Computed properties of Mg2HfZrSb4 (P2/m)

Mg2HfZrSb4 was derived from Ca2HfZrSb4 (P2/m) by replacing Ca by Mg.

Structure relaxed by r2SCAN in the program VASP. Relaxed separately: PBEsol (VASP) and the machine-learned potential PET-MAD-S 1.6.

Computing times, on virtual CPUs of a shared AMD EPYC server
Method | k-points | One run
r2SCAN (VASP) | 5×8×5 | not given
r2SCAN (GPAW) | 5×8×5 | 6.6 min on 8 CPUs
PBEsol (VASP) | 5×8×5 | not given
SCAN+rVV10 (VASP) | 5×8×5 | not given
HSE06 (VASP) | 4×8×4 | not given
PET-MAD-S 1.6 | n/a | under 1 s on 1 CPU
One run is the wall time to compute the 8-atom cell from scratch, at fixed geometry with those k-points, plus any analysis of its bands, orbitals and charges, which differs between methods. HSE06 (VASP) takes its exact exchange from every second k-point along each axis.

The density of states is a broadened average over interpolated bands, and can be 20% or more from the value at the Fermi level itself.

data_Mg2HfZrSb4
_symmetry_space_group_name_H-M 'P2/m'
_symmetry_Int_Tables_number 10
_cell_length_a 7.145
_cell_length_b 4.11
_cell_length_c 7.375
_cell_angle_alpha 90
_cell_angle_beta 108.67
_cell_angle_gamma 90
loop_
_atom_site_label
_atom_site_fract_x
_atom_site_fract_y
_atom_site_fract_z
Mg1 0 0 0
Mg2 0.5 0.5 0
Zr1 0.5 0 0.5
Sb1 0.2458 0 0.7453
Sb2 0.249 0.5 0.2538
Hf1 0 0.5 0.5

At 0 K, PET-MAD-S 1.6 finds it unstable, with imaginary vibration at the zone centre (down to 29i cm⁻¹).

Property | r2SCAN | PBEsol | PET-MAD-S 1.6
Formation energy (eV/atom) | −0.489 | −0.383 | −0.501
Volume per atom (Å³) | 25.65 | 24.89 | 25.91
Bulk modulus (GPa) | n/a | n/a | 63
Density of states at E_F (states/eV per atom) | 0.23 | 0.32 | n/a

It has no band gap in r2SCAN, and the states at the Fermi level are mainly Zr d, Hf d and Sb p. It has none in HSE06 either.